Tetragonal Zr3Pt3Ge2C from first principles

This crystal was derived from Ti3Pt3Ge2Si (I-4m2; itself made from TiPtGe by substitution) by replacing Si by C, then replacing Ti by Zr.

Structure relaxed by r2SCAN in our DFT code. Relaxed separately: the hybrid HSE06 (our DFT code), PBEsol (our DFT code) and the machine-learned potential PET-OMAD-S.

Computing times, on virtual CPUs of a shared AMD EPYC server
Method | k-points | One run
r2SCAN (our DFT code) | 6×6×6 | 62 s on 1 CPU
PBEsol (our DFT code) | 6×6×6 | 41 s on 1 CPU
r2SCAN+rVV10 (VASP) | 6×6×6 | not given
mBEEF (VASP) | 6×6×6 | not given
PBEsol0 (our DFT code) | 4×4×4 | 67 s on 2 CPUs
HSE06 (our DFT code) | 4×4×4 | 72 s on 2 CPUs
PET-OMAD-S | n/a | under 1 s on 1 CPU
One run is the wall time to compute the 9-atom cell from scratch, at fixed geometry with those k-points, plus any analysis of its bands, orbitals and charges, which differs between methods. Semilocal runs correct the energies, forces and stresses of PBEsol0 (our DFT code) and HSE06 (our DFT code) for a coarse k-mesh, and a single run's time leaves them out.

Spin-orbit coupling is left out of the properties listed below, though the crystal holds Pt. The formation energy's elemental references include diamond-cubic C. The HSE06 k-mesh is coarse, which can put its gap about 0.1 eV off.

Property | r2SCAN | HSE06 | PBEsol | PET-OMAD-S
Band gap (eV) | 0.53 | 0.93 | 0.44 | n/a
Formation energy (eV/atom) | −0.598 | −0.632 | −0.494 | −0.478
Volume per atom (Å³) | 18.59 | 18.39 | 18.24 | 18.25
Bulk modulus (GPa) | n/a | n/a | 161 | n/a
Harmonic-mean electron mass (m_e) | 0.157 | 0.231 | 0.172 | n/a
Harmonic-mean hole mass (m_e) | 0.29 | 0.32 | 0.30 | n/a

In r2SCAN the gap is direct; the valence edge is mainly Zr d; the conduction edge is mainly C s, Zr d and Zr s. The hybrid PBEsol0 in our DFT code disagrees on the band gap, giving 1.68 eV.

At 0 K, r2SCAN finds no imaginary vibration at the zone centre, though PET-OMAD-S finds it unstable against strain.

data_Zr3Pt3Ge2C
_symmetry_space_group_name_H-M 'I-4m2'
_symmetry_Int_Tables_number 119
_cell_length_a 4.343
_cell_length_b 4.343
_cell_length_c 17.738
_cell_angle_alpha 90
_cell_angle_beta 90
_cell_angle_gamma 90
loop_
_atom_site_label
_atom_site_fract_x
_atom_site_fract_y
_atom_site_fract_z
C1 0 0 0
Zr1 0 0 0.1584
Zr2 0 0 0.5
Ge1 0 0 0.3323
Pt1 0 0.5 0.0793
Pt2 0.5 0 0.25